Crystal record: Nb2CoAl4 (Cm)

This crystal was derived from Ti2CoAl4 (Cm; itself made from Al by substitution) by replacing Ti by Nb.

How was it computed?
We optimised the atoms and lattice with plane-wave r2SCAN in our DFT code, keeping the symmetry. For comparison we relaxed it with the hybrid HSE06 (our DFT code) and PBEsol (our DFT code).

Computing times, on virtual CPUs of a shared AMD EPYC server
Method | k-points | One run
r2SCAN (our DFT code) | 12×12×5 | 2.1 min on 2 CPUs
PBEsol (our DFT code) | 12×12×5 | 3.1 min on 1 CPU
MS-PBEl (VASP) | 12×12×5 | not given
r2SCAN+rVV10 (our DFT code) | 12×12×5 | 3.2 min on 4 CPUs
HSE06 (our DFT code) | 10×10×4 | 1.8 min on 8 CPUs
HSE12s (our DFT code) | 10×10×4 | 2 min on 8 CPUs
One run is the wall time to compute the 7-atom cell from scratch, at fixed geometry with those k-points, plus any analysis of its bands, orbitals and charges, which differs between methods.

r2SCAN tends to overstate a metal's moments. HSE06 tends to make a metal's bands too wide and its moments too large, so a GGA is often nearer to measurement. The density of states is a broadened average over interpolated bands, and can be 20% or more from the value at the Fermi level itself. Bulk Nb2CoAl4 was computed with parallel spins. At its relaxed geometry under PBEsol, one antiparallel start ends within 15 meV per magnetic atom, so the true order is left open. That test may not hold for r2SCAN, which finds much larger moments.

Where are the atoms?
Monoclinic, Cm (No. 8), with a = 10.554 Å, b = 2.965 Å, c = 7.026 Å, β = 101.5°
Al 2a (0.4074, 0, 0.284), 2a (0.8547, 0, 0.598), 2a (0.2841, 0, 0.889), 2a (0.5787, 0, 0.697)
Nb 2a (0.0084, 0, 0.995), 2a (0.1480, 0, 0.406)
Co 2a (0.7189, 0, 0.131)

What does the calculation predict?
Formation energy (eV/atom): r2SCAN gives −0.264, HSE06 gives −0.330, PBEsol gives −0.237
Spin moment per atom (μB): r2SCAN gives 0.22, HSE06 gives 0.26, PBEsol gives 0.06
Volume per atom (Å³): r2SCAN gives 15.39, HSE06 gives 15.56, PBEsol gives 15.09
Density of states at E_F (states/eV per atom): r2SCAN gives 0.40, HSE06 gives 0.23, PBEsol gives 0.58

It has no band gap in r2SCAN, and the states at the Fermi level are mainly Nb d and Co d. It has none in HSE06 or HSE12s either.

What is known of its stability?
At 0 K, the machine-learned potential PET-OMat-S finds no imaginary vibration in a supercell of 56 atoms.